Relaxed structures: CeAu2Ga2

In CeAu2Ga2, every Au atom was replaced by Co or Cu. Each began in the structure of CeAu2Ga2, and the atoms and the lattice relaxed within its symmetry.

CeAu2Ga2 (I4/mmm), spin-polarized, relaxed in r2SCAN (GPAW):
{"group": "I4/mmm", "cell": {"a": 4.46, "c": 10.217}, "sites": [["Au", "4d", 0, 0.5, 0.25], ["Ce", "2a", 0, 0, 0], ["Ga", "4e", 0, 0, 0.3809]]}

CeCo2Ga2 (I4/mmm), spin-polarized, relaxed in PBEsol (VASP):
{"group": "I4/mmm", "cell": {"a": 4.047, "c": 9.686}, "sites": [["Ce", "2a", 0, 0, 0], ["Co", "4d", 0, 0.5, 0.25], ["Ga", "4e", 0, 0, 0.3688]]}

CeCo2Ga2 (I4/mmm), spin-polarized, relaxed in r2SCAN (GPAW) (doubtful):
{"group": "I4/mmm", "cell": {"a": 4.093, "c": 9.772}, "sites": [["Ce", "2a", 0, 0, 0], ["Co", "4d", 0, 0.5, 0.25], ["Ga", "4e", 0, 0, 0.3666]]}
